Relaxed structures: Nb3Al2C

The amount of Cr in Nb3Al2C was varied, by putting it in place of one Nb atom in cells of 48 and 24 atoms. In each cell the atoms and the lattice relaxed.

Cr substituting for Nb in Nb3Al2C (P4132), 4.17% Cr, spin-polarized, relaxed in r2SCAN:
{"group": "C2", "cell": {"a": 17.327, "b": 10.02, "c": 9.985, "beta": 125.02}, "sites": [["Al", "4c", 0.027, 0.6324, 0.6527], ["Al", "4c", 0.0271, 0.135, 0.1513], ["Al", "4c", 0.0969, 0.5608, 0.2908], ["Al", "4c", 0.0975, 0.0629, 0.7939], ["Al", "4c", 0.152, 0.8124, 0.8477], ["Al", "4c", 0.153, 0.3127, 0.3483], ["Al", "4c", 0.2224, 0.7414, 0.3473], ["Al", "4c", 0.2227, 0.242, 0.8486], ["C", "2a", 0, 0.813, 0], ["C", "2b", 0, 0.313, 0.5], ["C", "4c", 0.1215, 0.4359, 0.006], ["C", "4c", 0.1251, 0.9373, 0.4992], ["C", "4c", 0.2493, 0.5627, 0.7517], ["Cr", "2a", 0, 0.395, 0], ["Nb", "2b", 0, 0.8927, 0.5], ["Nb", "4c", 0.0403, 0.3532, 0.7522], ["Nb", "4c", 0.0404, 0.8526, 0.25], ["Nb", "4c", 0.0846, 0.1476, 0.4993], ["Nb", "4c", 0.0848, 0.6455, 0.0006], ["Nb", "4c", 0.1249, 0.4378, 0.5805], ["Nb", "4c", 0.1251, 0.9376, 0.0803], ["Nb", "4c", 0.165, 0.7281, 0.5804], ["Nb", "4c", 0.1657, 0.2288, 0.0816], ["Nb", "4c", 0.209, 0.5202, 0.921], ["Nb", "4c", 0.2099, 0.0234, 0.4189], ["Nb", "4c", 0.2489, 0.9828, 0.7489]]}

Cr substituting for Nb in Nb3Al2C (P4132), 4.17% Cr, spin-polarized, relaxed in PBEsol (doubtful):
{"group": "C2", "cell": {"a": 17.19, "b": 9.96, "c": 9.916, "beta": 124.96}, "sites": [["Al", "4c", 0.0275, 0.6316, 0.6532], ["Al", "4c", 0.0277, 0.135, 0.1513], ["Al", "4c", 0.0966, 0.5605, 0.2894], ["Al", "4c", 0.097, 0.0627, 0.7923], ["Al", "4c", 0.1527, 0.8121, 0.8476], ["Al", "4c", 0.1532, 0.3131, 0.3475], ["Al", "4c", 0.2219, 0.7426, 0.3468], ["Al", "4c", 0.2222, 0.2428, 0.8482], ["C", "2a", 0, 0.8134, 0], ["C", "2b", 0, 0.313, 0.5], ["C", "4c", 0.12, 0.4356, 0.0056], ["C", "4c", 0.1251, 0.9375, 0.4992], ["C", "4c", 0.2491, 0.5628, 0.7525], ["Cr", "2a", 0, 0.3945, 0], ["Nb", "2b", 0, 0.8927, 0.5], ["Nb", "4c", 0.0394, 0.3535, 0.7526], ["Nb", "4c", 0.0405, 0.8523, 0.25], ["Nb", "4c", 0.0842, 0.6449, 0.0008], ["Nb", "4c", 0.0848, 0.1477, 0.4995], ["Nb", "4c", 0.1248, 0.438, 0.5802], ["Nb", "4c", 0.1251, 0.9378, 0.0797], ["Nb", "4c", 0.1648, 0.2286, 0.0814], ["Nb", "4c", 0.165, 0.7281, 0.5806], ["Nb", "4c", 0.2087, 0.5192, 0.9223], ["Nb", "4c", 0.2099, 0.0238, 0.4183], ["Nb", "4c", 0.2491, 0.983, 0.7488]]}

Cr substituting for Nb in Nb3Al2C (P4132), 4.17% Cr, spin-polarized, relaxed in HSE06:
{"group": "C2", "cell": {"a": 17.277, "b": 9.978, "c": 9.952, "beta": 125.05}, "sites": [["Al", "4c", 0.0271, 0.1341, 0.152], ["Al", "4c", 0.0272, 0.6322, 0.653], ["Al", "4c", 0.0969, 0.5611, 0.2909], ["Al", "4c", 0.0974, 0.0631, 0.7936], ["Al", "4c", 0.152, 0.8123, 0.8476], ["Al", "4c", 0.1535, 0.3123, 0.3488], ["Al", "4c", 0.2221, 0.7415, 0.3469], ["Al", "4c", 0.2225, 0.2424, 0.8484], ["C", "2a", 0, 0.8133, 0], ["C", "2b", 0, 0.313, 0.5], ["C", "4c", 0.1227, 0.4363, 0.006], ["C", "4c", 0.125, 0.9373, 0.4992], ["C", "4c", 0.2495, 0.5622, 0.7513], ["Cr", "2a", 0, 0.395, 0], ["Nb", "2b", 0, 0.8927, 0.5], ["Nb", "4c", 0.0403, 0.8528, 0.2499], ["Nb", "4c", 0.0405, 0.3533, 0.7517], ["Nb", "4c", 0.0846, 0.1474, 0.4995], ["Nb", "4c", 0.085, 0.6462, 0.0009], ["Nb", "4c", 0.1247, 0.4373, 0.5801], ["Nb", "4c", 0.125, 0.9375, 0.0801], ["Nb", "4c", 0.1651, 0.7283, 0.5811], ["Nb", "4c", 0.1661, 0.2289, 0.0819], ["Nb", "4c", 0.2092, 0.5207, 0.9205], ["Nb", "4c", 0.2099, 0.0234, 0.419], ["Nb", "4c", 0.2487, 0.9827, 0.7492]]}

Cr substituting for Nb in Nb3Al2C (P4132), 8.33% Cr, spin-polarized, relaxed in r2SCAN:
24
Lattice="7.0947 -0.015 0.015 -0.015 7.0499 0.0246 0.015 0.0246 7.0499" pbc="T T T"
Nb 6.198 4.96 0.352
Al 0.501 0.508 0.51
Nb 1.452 3.198 0.913
C 4.423 6.161 0.911
Al 5.808 2.252 1.286
Nb 3.232 0.876 1.478
Nb 3.849 4.387 2.104
Al 1.265 5.8 2.292
C 2.608 2.572 2.707
Nb 5.629 6.753 2.676
Al 6.61 4.007 3.052
Cr 0.891 1.468 3.228
Nb 4.438 2.094 3.869
Al 3.053 6.56 4.051
C 6.268 0.932 4.347
Nb 2.087 3.837 4.416
Al 4.833 4.801 4.809
Nb 0.314 6.203 4.983
Nb 6.789 2.641 5.612
Al 2.266 1.277 5.782
Nb 5.027 0.329 6.162
C 0.891 4.438 6.198
Al 4.043 3.034 6.576
Nb 2.663 5.627 6.759

Cr substituting for Nb in Nb3Al2C (P4132), 8.33% Cr, spin-polarized, relaxed in PBEsol (doubtful):
24
Lattice="7.0322 -0.0238 0.0238 -0.0237 6.9992 0.0309 0.0237 0.0309 6.9992" pbc="T T T"
Nb 6.136 4.916 0.366
Al 0.488 0.499 0.513
Nb 1.424 3.164 0.921
C 4.377 6.12 0.923
Al 5.749 2.224 1.294
Nb 3.189 0.867 1.475
Nb 3.808 4.34 2.099
Al 1.258 5.764 2.278
C 2.565 2.546 2.701
Nb 5.589 6.702 2.67
Al 6.554 3.958 3.046
Cr 0.885 1.456 3.204
Nb 4.401 2.078 3.85
Al 3.03 6.521 4.027
C 6.237 0.929 4.318
Nb 2.064 3.801 4.392
Al 4.797 4.772 4.791
Nb 0.323 6.172 4.942
Nb 6.738 2.621 5.573
Al 2.248 1.275 5.729
Nb 4.994 0.327 6.111
C 0.885 4.412 6.16
Al 4.005 3.019 6.544
Nb 2.642 5.594 6.719
